Orthorhombic CaInSn4 from first principles

CaInSn4 was modelled from SrInSn4 (Immm) by replacing Sr by Ca.

The geometry is from r2SCAN (VASP, 520 eV cutoff) under symmetry constraints. Single-point runs followed with RPA@r2SCAN (VASP). Values from PBEsol (VASP) and the machine-learned potential MACE-MPA-0 follow a separate relaxation.

Computing times, on virtual CPUs of a shared Intel Xeon server
Method | k-points | One run
r2SCAN (VASP) | 10×10×10 | 4.2 min on 16 CPUs
PBEsol (VASP) | 10×10×10 | 2.4 min on 8 CPUs
r2SCAN+SOC (VASP) | 10×10×10 | 26 min on 16 CPUs
SCAN+rVV10 (VASP) | 10×10×10 | 4.8 min on 16 CPUs
RPA@r2SCAN (VASP) | n/a | 3.2 h on 16 CPUs
MACE-MPA-0 | n/a | under 1 s on 1 CPU
One run is the wall time to compute the 6-atom cell from scratch, at fixed geometry with those k-points, plus any analysis of its bands, orbitals and charges, which differs between methods. The RPA's time for a cell covers about twenty starts of its program, on the primitive cell and several k-meshes, which count as one run.

The RPA's numerical error is about 5 meV per atom in a crystal with a clear gap and 15 in one without, or at times three times that, so it doesn't resolve smaller differences. Optical values are for the mean permittivity over polarisations, from direct transitions, broadened by 0.1 eV or more, and lack excitons, local fields and phonons. They have a k-mesh of their own (16×16×16), which can leave them a few per cent off. Free electrons have Gaussian fillings of 0.2 eV here, and an assumed damping of 0.1 eV. In tests on known metals, the reflectance of orange or red light was typically 5 points off, but up to 30 in coloured ones such as copper and gold. In tests on known crystals, the index and extinction at 193 nm were typically 0.1 off, and at times 0.6. The density of states is a broadened average over interpolated bands, and can be 20% or more from the value at the Fermi level itself.

The crystal is orthorhombic (Immm). Its primitive cell in POSCAR format:
CaInSn4
1.0
-2.2571 3.4379 5.4179
2.2571 -3.4379 5.4179
2.2571 3.4379 -5.4179
Ca In Sn
1 1 4
Direct
0 0 0
0.5 0 0.5
0.555 0.3377 0.2173
0.445 0.6623 0.7827
0.1203 0.3377 0.7827
0.8797 0.6623 0.2173

Property | Method and value
Formation energy (eV/atom) | r2SCAN gives −0.213, PBEsol gives −0.281, RPA@r2SCAN gives −0.201, MACE-MPA-0 gives −0.233
Volume per atom (Å³) | r2SCAN gives 28.03, PBEsol gives 26.81, MACE-MPA-0 gives 28.26
Reflectance at 589 nm (%) | r2SCAN gives 72.9, PBEsol gives 77.9
Refractive index at 589 nm | r2SCAN gives 2.32, PBEsol gives 1.96
Extinction coefficient at 193 nm | r2SCAN gives 2.08, PBEsol gives 2.05
Bulk modulus (GPa) | MACE-MPA-0 gives 36
Density of states at E_F (states/eV per atom) | r2SCAN gives 0.43, PBEsol gives 0.48

It has no band gap in r2SCAN.

At 0 K, MACE-MPA-0 finds no imaginary vibration in a supercell of 48 atoms.